Relaxed structures: SiC

In strained SiC, one C atom in 18 was replaced by B or N. All runs used one cell of 36 atoms, in which the atoms and the lattice normal to the strained plane relaxed.

SiC (P63mc), under +1.5% of biaxial strain in the (0001) plane, relaxed in LDA (CP2K):
{"group": "P6_3mc", "cell": {"a": 3.136, "c": 4.986}, "sites": [["C", "2b", "1/3", "2/3", 0.1232], ["Si", "2b", "1/3", "2/3", 0.5018]]}

B substituting for C in SiC (P63mc), under +1.5% of biaxial strain in the (0001) plane, 1 in 18, relaxed in PBE (GPAW):
{"group": "R3m", "cell": {"a": 9.408, "c": 15.325}, "sites": [["B", "3a", 0, 0, 0.0689], ["C", "3a", 0, 0, 0.4029], ["C", "3a", 0, 0, 0.7361], ["C", "9b", 0.1089, 0.5544, 0.9045], ["C", "9b", 0.1092, 0.5546, 0.5678], ["C", "9b", 0.111, 0.5555, 0.2364], ["C", "18c", 0.0004, 0.3349, 0.0695], ["Si", "3a", 0, 0, 0.277], ["Si", "3a", 0, 0, 0.611], ["Si", "3a", 0, 0, 0.9415], ["Si", "9b", 0.107, 0.5535, 0.7796], ["Si", "9b", 0.1101, 0.555, 0.4436], ["Si", "9b", 0.111, 0.2219, 0.4444], ["Si", "18c", 0.0002, 0.3327, 0.9445]]}

B substituting for C in SiC (P63mc), under +1.5% of biaxial strain in the (0001) plane, 1 in 18, relaxed in LDA (CP2K):
{"group": "R3m", "cell": {"a": 9.408, "c": 15.055}, "sites": [["B", "3a", 0, 0, 0.0698], ["C", "3a", 0, 0, 0.403], ["C", "3a", 0, 0, 0.7364], ["C", "9b", 0.1087, 0.5543, 0.9046], ["C", "9b", 0.1092, 0.5546, 0.5682], ["C", "9b", 0.1111, 0.5555, 0.2366], ["C", "18c", 0.0004, 0.3351, 0.0698], ["Si", "3a", 0, 0, 0.2766], ["Si", "3a", 0, 0, 0.6107], ["Si", "3a", 0, 0, 0.9415], ["Si", "9b", 0.1065, 0.5533, 0.7791], ["Si", "9b", 0.1101, 0.5551, 0.4433], ["Si", "9b", 0.111, 0.222, 0.444], ["Si", "18c", 0.0001, 0.3329, 0.9443]]}

N substituting for C in SiC (P63mc), under +1.5% of biaxial strain in the (0001) plane, 1 in 18, relaxed in PBE (GPAW):
{"group": "R3m", "cell": {"a": 9.408, "c": 15.14}, "sites": [["C", "3a", 0, 0, 0.403], ["C", "3a", 0, 0, 0.7368], ["C", "9b", 0.1105, 0.221, 0.2357], ["C", "9b", 0.1107, 0.2214, 0.9044], ["C", "9b", 0.1111, 0.2221, 0.5699], ["C", "18c", 0.0011, 0.3338, 0.7364], ["N", "3a", 0, 0, 0.0692], ["Si", "3a", 0, 0, 0.2777], ["Si", "3a", 0, 0, 0.6108], ["Si", "3a", 0, 0, 0.9428], ["Si", "9b", 0.1071, 0.5535, 0.7774], ["Si", "9b", 0.1107, 0.2213, 0.7777], ["Si", "9b", 0.1108, 0.2216, 0.4443], ["Si", "18c", 0.0001, 0.3332, 0.6105]]}

N substituting for C in SiC (P63mc), under +1.5% of biaxial strain in the (0001) plane, 1 in 18, relaxed in LDA (CP2K):
{"group": "R3m", "cell": {"a": 9.408, "c": 14.871}, "sites": [["C", "3a", 0, 0, 0.4033], ["C", "3a", 0, 0, 0.7371], ["C", "9b", 0.1105, 0.2209, 0.2358], ["C", "9b", 0.1106, 0.2213, 0.9047], ["C", "9b", 0.1111, 0.2221, 0.5702], ["C", "18c", 0.001, 0.3337, 0.7367], ["N", "3a", 0, 0, 0.0692], ["Si", "3a", 0, 0, 0.2773], ["Si", "3a", 0, 0, 0.6106], ["Si", "3a", 0, 0, 0.9426], ["Si", "9b", 0.1064, 0.5532, 0.7771], ["Si", "9b", 0.1106, 0.2213, 0.7775], ["Si", "9b", 0.1107, 0.2215, 0.4441], ["Si", "18c", 0.0001, 0.3336, 0.2769]]}
